Relaxed structures: Sn4TeS7

Sheets with different numbers of (0001) layers were taken from layered Sn4TeS7, stacked as in the bulk. Each sheet stands free in vacuum, and its atoms and in-plane lattice relaxed.

Sn4TeS7 (P3m1), relaxed in HSE06+D3 (VASP):
{"group": "P3m1", "cell": {"a": 7.404, "c": 6.288}, "sites": [["S", "1a", 0, 0, 0.236], ["S", "3d", 0.3322, 0.1661, 0.7778], ["S", "3d", 0.5005, 0.0011, 0.2333], ["Sn", "1c", "2/3", "1/3", 0.0026], ["Sn", "3d", 0.165, 0.33, 0.0055], ["Te", "1b", "1/3", "2/3", 0.7117]]}

Sn4TeS7 (P3m1), relaxed in SCAN+rVV10 (VASP):
{"group": "P3m1", "cell": {"a": 7.436, "c": 6.135}, "sites": [["S", "1a", 0, 0, 0.2445], ["S", "3d", 0.3317, 0.1658, 0.7695], ["S", "3d", 0.5012, 0.0024, 0.2411], ["Sn", "1c", "2/3", "1/3", 0.0011], ["Sn", "3d", 0.1644, 0.3288, 0.006], ["Te", "1b", "1/3", "2/3", 0.7046]]}

A sheet of Sn4TeS7 (P3m1), 1 layer, relaxed in HSE06+D3 (VASP):
12
Lattice="7.4002 0 0 -3.7001 6.4087 0 0 0 16.3714" pbc="T T F"
Te 0 2.136 6.496
S 3.7 2.135 6.946
S -1.849 5.341 6.946
S 1.849 5.341 6.946
Sn 3.7 0 8.384
Sn 1.866 3.214 8.368
Sn 5.534 3.214 8.368
Sn 3.7 6.39 8.368
S 1.841 1.073 9.809
S 5.559 1.073 9.809
S 0 4.262 9.809
S 3.7 4.272 9.816

A sheet of Sn4TeS7 (P3m1), 1 layer, relaxed in rVV10 (our DFT code):
12
Lattice="7.5631 0 0 -3.7815 6.5498 0 0 0 16.3714" pbc="T T F"
Te 0 2.183 6.446
S 3.782 2.183 6.907
S -1.891 5.458 6.907
S 1.891 5.458 6.907
Sn 3.782 0 8.385
Sn 1.907 3.285 8.369
Sn 5.656 3.285 8.369
Sn 3.782 6.531 8.369
S 1.882 1.097 9.851
S 5.681 1.097 9.851
S 0 4.356 9.851
S 3.782 4.367 9.854

A sheet of Sn4TeS7 (P3m1), 1 layer, relaxed in r2SCAN+D3(BJ) (our DFT code):
12
Lattice="7.4252 0 0 -3.7126 6.4304 0 0 0 16.3714" pbc="T T F"
Te 0 2.143 6.485
S 3.713 2.143 6.936
S -1.856 5.359 6.936
S 1.856 5.359 6.936
Sn 3.713 0 8.384
Sn 1.873 3.225 8.368
Sn 5.553 3.225 8.368
Sn 3.713 6.412 8.368
S 1.847 1.077 9.82
S 5.578 1.077 9.82
S 0 4.276 9.82
S 3.713 4.287 9.825

A sheet of Sn4TeS7 (P3m1), 1 layer, relaxed in LDA (CP2K):
12
Lattice="7.3363 0 0 -3.6681 6.3534 0 0 0 16.3714" pbc="T T F"
Te 0 2.118 6.498
S 3.668 2.125 6.934
S -1.84 5.291 6.934
S 1.84 5.291 6.934
Sn 3.668 0 8.375
Sn 1.85 3.186 8.368
Sn 5.487 3.186 8.368
Sn 3.668 6.335 8.368
S 1.826 1.064 9.818
S 5.51 1.064 9.818
S 0 4.226 9.818
S 3.668 4.236 9.83

A sheet of Sn4TeS7 (P3m1), 2 layers, relaxed in HSE06+D3 (VASP):
24
Lattice="7.4005 0 0 -3.7003 6.4091 0 0 0 22.3613" pbc="T T F"
Te 0 2.136 6.332
S 3.7 2.142 6.77
S -1.855 5.338 6.77
S 1.855 5.338 6.77
Sn 3.7 0 8.194
Sn 1.869 3.215 8.199
Sn 5.532 3.215 8.199
Sn 3.7 6.388 8.199
S 1.85 1.068 9.63
S 5.55 1.068 9.63
S 0 4.273 9.63
S 3.7 4.273 9.649
Te 0 2.136 12.68
S 3.7 2.138 13.106
S -1.851 5.34 13.106
S 1.851 5.34 13.106
Sn 3.7 0 14.537
Sn 1.867 3.214 14.535
Sn 5.533 3.214 14.535
Sn 3.7 6.389 14.535
S 1.846 1.07 15.972
S 5.554 1.07 15.972
S 0 4.268 15.972
S 3.7 4.273 15.98

A sheet of Sn4TeS7 (P3m1), 2 layers, relaxed in rVV10 (our DFT code):
24
Lattice="7.5849 0 0 -3.7924 6.5687 0 0 0 22.3613" pbc="T T F"
Te 0 2.19 6.453
S 3.792 2.211 6.884
S -1.915 5.463 6.884
S 1.915 5.463 6.884
Sn 3.792 0 8.324
Sn 1.918 3.297 8.364
Sn 5.667 3.297 8.364
Sn 3.792 6.543 8.364
S 1.911 1.086 9.829
S 5.674 1.086 9.829
S 0 4.396 9.829
S 3.792 4.379 9.859
Te 0 2.19 12.491
S 3.792 2.192 12.903
S -1.899 5.472 12.903
S 1.899 5.472 12.903
Sn 3.792 0 14.372
Sn 1.916 3.296 14.382
Sn 5.668 3.296 14.382
Sn 3.792 6.545 14.382
S 1.899 1.093 15.855
S 5.686 1.093 15.855
S 0 4.382 15.855
S 3.792 4.379 15.861

A sheet of Sn4TeS7 (P3m1), 2 layers, relaxed in r2SCAN+D3(BJ) (our DFT code):
24
Lattice="7.4285 0 0 -3.7143 6.4333 0 0 0 22.3613" pbc="T T F"
Te 0 2.144 6.4
S 3.714 2.157 6.832
S -1.868 5.355 6.832
S 1.868 5.355 6.832
Sn 3.714 0 8.257
Sn 1.877 3.228 8.277
Sn 5.552 3.228 8.277
Sn 3.714 6.411 8.277
S 1.864 1.068 9.714
S 5.565 1.068 9.714
S 0 4.297 9.714
S 3.714 4.289 9.74
Te 0 2.144 12.604
S 3.714 2.147 13.017
S -1.86 5.36 13.017
S 1.86 5.36 13.017
Sn 3.714 0 14.459
Sn 1.875 3.227 14.462
Sn 5.553 3.227 14.462
Sn 3.714 6.412 14.462
S 1.856 1.073 15.908
S 5.573 1.073 15.908
S 0 4.287 15.908
S 3.714 4.289 15.917

A sheet of Sn4TeS7 (P3m1), 2 layers, relaxed in SCAN+rVV10 (VASP):
24
Lattice="7.4323 0 0 -3.7162 6.4366 0 0 0 22.3613" pbc="T T F"
Te 0 2.146 6.418
S 3.716 2.154 6.845
S -1.865 5.36 6.845
S 1.865 5.36 6.845
Sn 3.716 0 8.279
Sn 1.885 3.234 8.286
Sn 5.548 3.234 8.286
Sn 3.716 6.406 8.286
S 1.863 1.07 9.728
S 5.569 1.07 9.728
S 0 4.297 9.728
S 3.716 4.291 9.75
Te 0 2.146 12.598
S 3.716 2.146 13.003
S -1.859 5.364 13.003
S 1.859 5.364 13.003
Sn 1.884 3.233 14.447
Sn 5.548 3.233 14.447
Sn 3.716 6.406 14.447
Sn 3.716 0 14.455
S 1.857 1.073 15.893
S 5.575 1.073 15.893
S 0 4.29 15.893
S 3.716 4.291 15.903

A sheet of Sn4TeS7 (P3m1), 2 layers, relaxed in LDA (CP2K):
24
Lattice="7.3647 0 0 -3.6823 6.378 0 0 0 22.3613" pbc="T T F"
Te 0 2.126 6.629
S 3.682 2.158 7.031
S -1.869 5.299 7.031
S 1.869 5.299 7.031
Sn 3.682 0 8.421
Sn 1.862 3.201 8.487
Sn 5.503 3.201 8.487
Sn 3.682 6.354 8.487
S 1.862 1.051 9.912
S 5.503 1.051 9.912
S 0 4.276 9.912
S 3.682 4.252 9.955
Te 0 2.126 12.43
S 3.682 2.134 12.812
S -1.848 5.311 12.812
S 1.848 5.311 12.812
Sn 3.682 0 14.244
Sn 1.861 3.201 14.262
Sn 5.504 3.201 14.262
Sn 3.682 6.355 14.262
S 1.845 1.061 15.701
S 5.52 1.061 15.701
S 0 4.257 15.701
S 3.682 4.252 15.716
